Relaxed structures: Lu3NiAl3Ge2

In Lu3NiAl3Ge2, a fraction x of the Lu atoms was replaced by La. Every composition used one cell of 9 atoms with 3 of these sites, and the atoms and the lattice relaxed.

Lu3NiAl3Ge2 (P-62m), relaxed in r2SCAN (VASP):
{"group": "P-62m", "cell": {"a": 6.798, "c": 4.075}, "sites": [["Al", "3g", 0, 0.7707, 0.5], ["Ge", "2d", "1/3", "2/3", 0.5], ["Lu", "3f", 0, 0.4034, 0], ["Ni", "1a", 0, 0, 0]]}

LaLu2NiAl3Ge2 (Amm2), relaxed in PBEsol (VASP):
{"group": "Amm2", "cell": {"a": 4.148, "b": 12.065, "c": 6.855}, "sites": [["Al", "2b", 0.5, 0, 0.774], ["Al", "4e", 0.5, 0.1154, 0.1109], ["Ge", "4e", 0.5, 0.1754, 0.5032], ["La", "2a", 0, 0, 0.4088], ["Lu", "4d", 0, 0.2012, 0.8022], ["Ni", "2a", 0, 0, 0.9846]]}

La2LuNiAl3Ge2 (Amm2), relaxed in PBEsol (VASP):
{"group": "Amm2", "cell": {"a": 4.201, "b": 12.446, "c": 6.982}, "sites": [["Al", "2b", 0.5, 0, 0.2284], ["Al", "4e", 0.5, 0.1072, 0.8811], ["Ge", "4e", 0.5, 0.1525, 0.5057], ["La", "4d", 0, 0.2033, 0.2015], ["Lu", "2a", 0, 0, 0.6013], ["Ni", "2a", 0, 0, 0.9938]]}

La3NiAl3Ge2 (P-62m), relaxed in r2SCAN (VASP):
{"group": "P-62m", "cell": {"a": 7.277, "c": 4.367}, "sites": [["Al", "3g", 0, 0.7823, 0.5], ["Ge", "2d", "1/3", "2/3", 0.5], ["La", "3f", 0, 0.401, 0], ["Ni", "1a", 0, 0, 0]]}
